Magnetic moments of BaMnInF7 (C2/c)

The starting structure is that of BaCuInF7 (C2/c), with Cu replaced by Mn.

Method
VASP relaxed the atoms and the lattice in PBE+U, with PBE PAW potentials (F, Mn_pv, In_d, Ba_sv_GW), a 520 eV cutoff, Gaussian smearing of 0.05 eV, U = 3.9 eV on Mn d and 4×4×4 k-points along the computed cell's own vectors. r2SCAN was run once at that geometry, with no U, from the same starting spins. The spins are collinear and spin–orbit coupling is left out, so no moment has an orbital part. An atom's moment is the part within a sphere round it, so the atoms' moments needn't add up to the cell's. In a test, such moments on V to Ni lay typically 0.2 to 0.4 μB from measured ordered moments. In a test, a search of spin orders like the one below ended with antiparallel spins for three in four known antiferromagnets, and with parallel ones for seven in eight ferromagnets.

Computing times, on virtual CPUs of a shared server
Method | k-points | Work | Runs | Total CPU time
PBE+U (VASP) | 4×4×4 | 1 cell of 20 atoms, relaxed | 3 | 2.4 h
r2SCAN (VASP) | 4×4×4 | 1 cell of 20 atoms, fixed geometry | 1 | 1.8 h
A total includes any relaxation, mostly from another method's geometry, and further runs for band edges, spin states, other properties or references, whose cells and meshes can differ.

The PBE+U formation energy is against the pure elements, each relaxed by the same method but with no U on Mn. It includes the fitted corrections of Wang et al. (2021) that the Materials Project uses: −0.462 eV for each F and −1.668 eV for each Mn. In a test on known compounds, such values lay typically 0.05 eV per atom from measured enthalpies, and over 0.18 in one case of ten. It doesn't show whether the crystal is stable against other compounds.

Structure
The crystal is monoclinic, C2/c (No. 15), with a = 9.931 Å, b = 9.953 Å, c = 7.860 Å, β = 127.9°. These and the sites are of the conventional cell, and the computed one has 20 atoms.

Element | Site | Position | Spin moment in PBE+U (μB) | Spin moment in r2SCAN (μB)
F | 8f | 0.2211, 0.1160, 0.1910 | 0.02 | 0.03
F | 4e | 0, 0.1110, 3/4 | 0.02 | 0.03
F | 8f | 0.1041, 0.3896, 0.0017 | 0.02 | 0.03
F | 8f | 0.1414, 0.1500, 0.4987 | 0.00 | 0.00
Mn | 4c | 1/4, 1/4, 0 | 4.66 | 4.60
In | 4a | 0, 0, 0 | 0.01 | 0.01
Ba | 4e | 0, 0.3881, 1/4 | 0.00 | 0.00

Results
Property | Method and value
Net spin moment of the 20-atom cell | PBE+U gives 10.00 μB, r2SCAN gives 9.99 μB
Formation energy | PBE+U gives −3.275 eV/atom
Volume | PBE+U gives 15.32 Å³ per atom

In PBE+U the state given has parallel spins, and a gap at the computed k-points. Its spins started with sizes of 5 μB on Mn. The crystal was first relaxed from a start with parallel spins, and one other pattern of signs was then tried at that geometry. The first state is the one given. The other had antiparallel spins that cancel, and lay within 1 meV per atom of Mn of it, above or below. So small a difference leaves the true order open. The relaxation kept the symmetry of the atoms and their starting spins. Any distortions of under 0.02 Å were then averaged out.